Relaxed structures: HfSnO4

Biaxial strain was applied to HfSnO4 in the (010) plane. Positive strain is tensile. Indices refer to the conventional cell of the ordered crystal (P2/c). On the tetragonal axes of the simpler crystal in which Sn and Hf aren't told apart, (010) is of the type {110}. The atoms and the rest of the lattice relaxed, so that the only stress is the imposed one.

HfSnO4 (P2/c), -1.2% biaxial strain in the (010) plane, relaxed in PBE (VASP):
{"group": "P2/c", "cell": {"a": 5.614, "b": 5.762, "c": 5.952, "beta": 118.57}, "sites": [["Hf", "2e", 0, 0.1195, 0.25], ["O", "4g", 0.2007, 0.1266, 0.6549], ["O", "4g", 0.2975, 0.3714, 0.3459], ["Sn", "2f", 0.5, 0.3793, 0.75]]}

HfSnO4 (P2/c), -2.4% biaxial strain in the (010) plane, relaxed in PBE (VASP):
{"group": "P2/c", "cell": {"a": 5.546, "b": 5.843, "c": 5.88, "beta": 118.57}, "sites": [["Hf", "2e", 0, 0.1196, 0.25], ["O", "4g", 0.2027, 0.1262, 0.658], ["O", "4g", 0.2963, 0.3717, 0.3433], ["Sn", "2f", 0.5, 0.3791, 0.75]]}

HfSnO4 (P2/c), -3.6% biaxial strain in the (010) plane, relaxed in PBE (VASP):
{"group": "P2/c", "cell": {"a": 5.478, "b": 5.924, "c": 5.807, "beta": 118.57}, "sites": [["Hf", "2e", 0, 0.1197, 0.25], ["O", "4g", 0.2046, 0.1257, 0.6612], ["O", "4g", 0.2949, 0.3719, 0.3406], ["Sn", "2f", 0.5, 0.379, 0.75]]}

HfSnO4 (P2/c), -3.6% biaxial strain in the (010) plane, other dimensions held, relaxed in PBE (VASP):
{"group": "P2/c", "cell": {"a": 5.478, "b": 5.68, "c": 5.807, "beta": 118.57}, "sites": [["Hf", "2e", 0, 0.1206, 0.25], ["O", "4g", 0.2044, 0.1271, 0.6603], ["O", "4g", 0.2953, 0.3724, 0.34], ["Sn", "2f", 0.5, 0.379, 0.75]]}
